Relaxed structures: Ga4AlP2As3

In Ga4AlP2As3, every As atom was replaced by Sb or Bi. Each began in the structure of Ga4AlP2As3, and the atoms and the lattice relaxed within its symmetry.

Ga4AlP2As3 (R3m), relaxed in LDA (CP2K):
{"group": "R3m", "cell": {"a": 3.915, "c": 47.982}, "sites": [["Al", "3a", 0, 0, 0.1992], ["As", "3a", 0, 0, 0.0492], ["As", "3a", 0, 0, 0.25], ["As", "3a", 0, 0, 0.4506], ["Ga", "3a", 0, 0, 0.4], ["Ga", "3a", 0, 0, 0.601], ["Ga", "3a", 0, 0, 0.8015], ["Ga", "3a", 0, 0, 0.9984], ["P", "3a", 0, 0, 0.6497], ["P", "3a", 0, 0, 0.8505]]}

Ga4AlP2Sb3 (R3m), relaxed in r2SCAN (our DFT code):
{"group": "R3m", "cell": {"a": 4.148, "c": 50.973}, "sites": [["Al", "3a", 0, 0, 0.8024], ["Ga", "3a", 0, 0, 0.0043], ["Ga", "3a", 0, 0, 0.1955], ["Ga", "3a", 0, 0, 0.3975], ["Ga", "3a", 0, 0, 0.5998], ["P", "3a", 0, 0, 0.1489], ["P", "3a", 0, 0, 0.3512], ["Sb", "3a", 0, 0, 0.5481], ["Sb", "3a", 0, 0, 0.7501], ["Sb", "3a", 0, 0, 0.9522]]}

Ga4AlP2Sb3 (R3m), relaxed in PBEsol (our DFT code):
{"group": "R3m", "cell": {"a": 4.134, "c": 50.824}, "sites": [["Al", "3a", 0, 0, 0.8024], ["Ga", "3a", 0, 0, 0.0045], ["Ga", "3a", 0, 0, 0.1954], ["Ga", "3a", 0, 0, 0.3974], ["Ga", "3a", 0, 0, 0.5998], ["P", "3a", 0, 0, 0.1488], ["P", "3a", 0, 0, 0.3511], ["Sb", "3a", 0, 0, 0.5481], ["Sb", "3a", 0, 0, 0.7501], ["Sb", "3a", 0, 0, 0.9523]]}

Ga4AlP2Sb3 (R3m), relaxed in LDA (CP2K):
{"group": "R3m", "cell": {"a": 4.104, "c": 50.401}, "sites": [["Al", "3a", 0, 0, 0.8023], ["Ga", "3a", 0, 0, 0.0044], ["Ga", "3a", 0, 0, 0.1956], ["Ga", "3a", 0, 0, 0.3975], ["Ga", "3a", 0, 0, 0.5998], ["P", "3a", 0, 0, 0.1489], ["P", "3a", 0, 0, 0.3511], ["Sb", "3a", 0, 0, 0.5482], ["Sb", "3a", 0, 0, 0.75], ["Sb", "3a", 0, 0, 0.9523]]}

Ga4AlP2Bi3 (R3m), relaxed in r2SCAN (our DFT code):
{"group": "R3m", "cell": {"a": 4.229, "c": 52.246}, "sites": [["Al", "3a", 0, 0, 0.1972], ["Bi", "3a", 0, 0, 0.0469], ["Bi", "3a", 0, 0, 0.2498], ["Bi", "3a", 0, 0, 0.4523], ["Ga", "3a", 0, 0, 0.4003], ["Ga", "3a", 0, 0, 0.6032], ["Ga", "3a", 0, 0, 0.8061], ["Ga", "3a", 0, 0, 0.9942], ["P", "3a", 0, 0, 0.6484], ["P", "3a", 0, 0, 0.8515]]}

Ga4AlP2Bi3 (R3m), relaxed in PBEsol (our DFT code):
{"group": "R3m", "cell": {"a": 4.212, "c": 52.229}, "sites": [["Al", "3a", 0, 0, 0.8029], ["Bi", "3a", 0, 0, 0.5477], ["Bi", "3a", 0, 0, 0.7503], ["Bi", "3a", 0, 0, 0.9535], ["Ga", "3a", 0, 0, 0.0063], ["Ga", "3a", 0, 0, 0.1935], ["Ga", "3a", 0, 0, 0.3964], ["Ga", "3a", 0, 0, 0.5996], ["P", "3a", 0, 0, 0.1482], ["P", "3a", 0, 0, 0.3514]]}

Ga4AlP2Bi3 (R3m), relaxed in LDA (CP2K):
{"group": "R3m", "cell": {"a": 4.178, "c": 51.532}, "sites": [["Al", "3a", 0, 0, 0.8028], ["Bi", "3a", 0, 0, 0.5477], ["Bi", "3a", 0, 0, 0.7502], ["Bi", "3a", 0, 0, 0.9531], ["Ga", "3a", 0, 0, 0.0058], ["Ga", "3a", 0, 0, 0.1941], ["Ga", "3a", 0, 0, 0.3968], ["Ga", "3a", 0, 0, 0.5997], ["P", "3a", 0, 0, 0.1484], ["P", "3a", 0, 0, 0.3514]]}

Ga4AlP2Sb3 (R3m), held on the lattice of Ga4AlP2As3, relaxed in r2SCAN (our DFT code):
{"group": "R3m", "cell": {"a": 3.948, "c": 48.368}, "sites": [["Al", "3a", 0, 0, 0.8029], ["Ga", "3a", 0, 0, 0.0048], ["Ga", "3a", 0, 0, 0.195], ["Ga", "3a", 0, 0, 0.3973], ["Ga", "3a", 0, 0, 0.5998], ["P", "3a", 0, 0, 0.1481], ["P", "3a", 0, 0, 0.3506], ["Sb", "3a", 0, 0, 0.5483], ["Sb", "3a", 0, 0, 0.7505], ["Sb", "3a", 0, 0, 0.9527]]}

Ga4AlP2Sb3 (R3m), held on the lattice of Ga4AlP2As3, relaxed in PBEsol (our DFT code):
{"group": "R3m", "cell": {"a": 3.942, "c": 48.287}, "sites": [["Al", "3a", 0, 0, 0.8029], ["Ga", "3a", 0, 0, 0.0051], ["Ga", "3a", 0, 0, 0.1949], ["Ga", "3a", 0, 0, 0.3972], ["Ga", "3a", 0, 0, 0.5998], ["P", "3a", 0, 0, 0.1479], ["P", "3a", 0, 0, 0.3505], ["Sb", "3a", 0, 0, 0.5483], ["Sb", "3a", 0, 0, 0.7506], ["Sb", "3a", 0, 0, 0.9529]]}

Ga4AlP2Sb3 (R3m), held on the lattice of Ga4AlP2As3, relaxed in LDA (CP2K):
{"group": "R3m", "cell": {"a": 3.916, "c": 47.974}, "sites": [["Al", "3a", 0, 0, 0.1972], ["Ga", "3a", 0, 0, 0.4002], ["Ga", "3a", 0, 0, 0.6027], ["Ga", "3a", 0, 0, 0.805], ["Ga", "3a", 0, 0, 0.995], ["P", "3a", 0, 0, 0.6495], ["P", "3a", 0, 0, 0.852], ["Sb", "3a", 0, 0, 0.0472], ["Sb", "3a", 0, 0, 0.2494], ["Sb", "3a", 0, 0, 0.4517]]}
